Relaxed structures: CaCuO2

The amount of Ag in CaCuO2 was varied, by putting it in place of one Cu atom in cells of 32 and 16 atoms. In each cell the atoms and the lattice relaxed.

CaCuO2 (P4/mmm), relaxed in PBEsol (SIESTA):
{"group": "P4/mmm", "cell": {"a": 3.839, "c": 3.152}, "sites": [["Ca", "1d", 0.5, 0.5, 0.5], ["Cu", "1a", 0, 0, 0], ["O", "2f", 0, 0.5, 0]]}

Ag substituting for Cu in CaCuO2 (P4/mmm), 12.5% Ag, relaxed in PBE (Quantum ESPRESSO):
{"group": "I4/mmm", "cell": {"a": 7.834, "c": 12.783}, "sites": [["Ag", "2a", 0, 0, 0], ["Ca", "16m", 0.2467, 0.2467, 0.3743], ["Cu", "2b", 0, 0, 0.5], ["Cu", "4c", 0, 0.5, 0], ["Cu", "4d", 0, 0.5, 0.25], ["Cu", "4e", 0, 0, 0.2483], ["O", "8i", 0, 0.2639, 0], ["O", "8j", 0, 0.2484, 0.5], ["O", "16n", 0, 0.25, 0.2498]]}

Ag substituting for Cu in CaCuO2 (P4/mmm), 12.5% Ag, relaxed in PBEsol (SIESTA):
{"group": "I4/mmm", "cell": {"a": 7.758, "c": 12.587}, "sites": [["Ag", "2a", 0, 0, 0], ["Ca", "16m", 0.2469, 0.2469, 0.3743], ["Cu", "2b", 0, 0, 0.5], ["Cu", "4c", 0, 0.5, 0], ["Cu", "4d", 0, 0.5, 0.25], ["Cu", "4e", 0, 0, 0.2482], ["O", "8i", 0, 0.2629, 0], ["O", "8j", 0, 0.2485, 0.5], ["O", "16n", 0, 0.2499, 0.2495]]}

Ag substituting for Cu in CaCuO2 (P4/mmm), 25% Ag, relaxed in PBE (Quantum ESPRESSO):
{"group": "I4/mmm", "cell": {"a": 7.912, "c": 6.382}, "sites": [["Ag", "2a", 0, 0, 0], ["Ca", "8f", 0.25, 0.25, 0.25], ["Cu", "2b", 0, 0, 0.5], ["Cu", "4c", 0, 0.5, 0], ["O", "8i", 0, 0.2647, 0], ["O", "8j", 0, 0.248, 0.5]]}

Ag substituting for Cu in CaCuO2 (P4/mmm), 25% Ag, relaxed in PBEsol (SIESTA):
{"group": "I4/mmm", "cell": {"a": 7.835, "c": 6.286}, "sites": [["Ag", "2a", 0, 0, 0], ["Ca", "8f", 0.25, 0.25, 0.25], ["Cu", "2b", 0, 0, 0.5], ["Cu", "4c", 0, 0.5, 0], ["O", "8i", 0, 0.2634, 0], ["O", "8j", 0, 0.2482, 0.5]]}
